Relaxed structures: Ti3Sn

Films of Ti3Sn with (111) faces were cut to different thicknesses. Each has the bulk's composition, and bare surfaces. The in-plane lattice was held at the bulk's, and all atoms relaxed.

The (111) surface of Ti3Sn (Pm-3m), 4.8 Å film, relaxed in PBE (Quantum ESPRESSO):
8
Lattice="5.8912 0 0 -2.9456 5.102 0 0 0 15.404" pbc="T T F"
Sn 0 3.401 6.188
Ti 1.53 0.884 6.693
Ti 4.361 0.884 6.693
Ti 2.946 3.335 6.693
Ti 0 1.767 8.711
Ti -1.415 4.218 8.711
Ti 1.415 4.218 8.711
Sn 2.946 1.701 9.216

The (111) surface of Ti3Sn (Pm-3m), 7.2 Å film, relaxed in PBE (Quantum ESPRESSO):
12
Lattice="5.8912 0 0 -2.9456 5.102 0 0 0 17.808" pbc="T T F"
Sn 0 3.401 6.249
Ti 1.448 0.836 6.631
Ti 4.443 0.836 6.631
Ti 2.946 3.429 6.631
Ti 0 1.701 8.904
Sn 2.946 1.701 8.904
Ti -1.473 4.252 8.904
Ti 1.473 4.252 8.904
Ti -1.448 2.565 11.177
Ti 1.448 2.565 11.177
Ti 0 5.074 11.177
Sn 0 0 11.559

The (111) surface of Ti3Sn (Pm-3m), 9.6 Å film, relaxed in PBE (Quantum ESPRESSO):
16
Lattice="5.8912 0 0 -2.9456 5.102 0 0 0 20.212" pbc="T T F"
Sn 0 3.401 6.208
Ti 1.488 0.859 6.664
Ti 4.403 0.859 6.664
Ti 2.946 3.384 6.664
Ti 0 1.714 8.845
Ti -1.461 4.245 8.845
Ti 1.461 4.245 8.845
Sn 2.946 1.701 8.98
Sn 0 0 11.232
Ti -1.461 2.558 11.367
Ti 1.461 2.558 11.367
Ti 0 5.088 11.367
Ti 1.458 0.841 13.548
Ti 4.434 0.841 13.548
Ti 2.946 3.419 13.548
Sn 0 3.401 14.004
